Relaxed structures: CoNiCuIn

In CoNiCuIn, every Ni atom was replaced by Pd or Au. Each began in the structure of CoNiCuIn, and the atoms and the lattice relaxed within its symmetry.

CoNiCuIn (F-43m), unstable to distortion according to a learned potential, relaxed in LDA (VASP):
{"group": "F-43m", "cell": {"a": 5.827}, "sites": [["Co", "4d", 0.25, 0.25, 0.75], ["Cu", "4c", 0.25, 0.25, 0.25], ["In", "4a", 0, 0, 0], ["Ni", "4b", 0, 0, 0.5]]}

CoPdCuIn (F-43m), held on the lattice of CoNiCuIn, spin-polarized, relaxed in LDA (VASP):
{"group": "F-43m", "cell": {"a": 5.827}, "sites": [["Co", "4d", 0.25, 0.25, 0.75], ["Cu", "4c", 0.25, 0.25, 0.25], ["In", "4a", 0, 0, 0], ["Pd", "4b", 0, 0, 0.5]]}
